Crystal record: RbGeI3 (R3m)

This crystal was derived from CsGeI3 (R3m) by replacing Cs by Rb.

VASP relaxed the cell in r2SCAN, with PBE PAW potentials (Ge_d, Rb_sv, I), a 500 eV cutoff, Gaussian smearing of 0.02 eV. That geometry also served for G0W0@PBE (VASP). A copy was also relaxed with PBEsol (VASP) and the machine-learned potential PET-OMat-S.

Computing times, on virtual CPUs of a shared Intel Xeon server
Method | k-points | One run
r2SCAN (VASP) | 5×5×5 | not given
r2SCAN (GPAW) | 5×5×5 | 1.9 min on 2 CPUs
PBEsol (VASP) | 5×5×5 | not given
MS2 (GPAW) | 5×5×5 | 2 min on 2 CPUs
HSE06@PBE (GPAW) | 3×3×3 | 36 s on 2 CPUs
G0W0@PBE (VASP) | 2×2×2 | not given
PET-OMat-S | n/a | under 1 s on 1 CPU
One run is the wall time to compute the 5-atom cell from scratch, at fixed geometry with those k-points, plus any analysis of its bands, orbitals and charges, which differs between methods.

A machine-learned potential finds that this structure, once disturbed, distorts and gains at least 19 meV per atom. The G0W0@PBE gap is rough, as its k-mesh is coarse. Spin-orbit coupling is left out of the properties listed below, though the crystal holds I. The formation energy's elemental references include the I2 molecule.

The crystal is trigonal, R3m (No. 160, hexagonal axes), with a = 8.335 Å, c = 10.808 Å. Its sites are Ge 3a (0, 0, 0.5365); I 9b (0.1682, 0.3364, 0.3307); Rb 3a (0, 0, 0.0335). Ge has 6 I at 2.75 to 3.29 Å.

Property | r2SCAN | G0W0@PBE | PBEsol | PET-OMat-S
Band gap (eV) | 1.03 | 1.47 | 0.30 | n/a
Formation energy (eV/atom) | −1.019 | n/a | −0.976 | −0.914
Volume per atom (Å³) | 43.35 | n/a | 39.36 | 46.45
Bulk modulus (GPa) | n/a | n/a | 16 | 7
Harmonic-mean electron mass (m_e) | 0.273 | n/a | 0.142 | n/a
Harmonic-mean hole mass (m_e) | 0.15 | n/a | 0.04 | n/a
Shear modulus (GPa) | n/a | n/a | 10 | 4

In r2SCAN the gap is direct; the valence edge is mainly I p and Ge s; the conduction edge is mainly Ge p.

At 0 K, PBEsol finds no imaginary vibration at the zone centre, though PET-OMat-S finds a vibration that is very soft or unstable. LDA in the program GPAW relaxes the crystal into a higher symmetry, or very nearly so.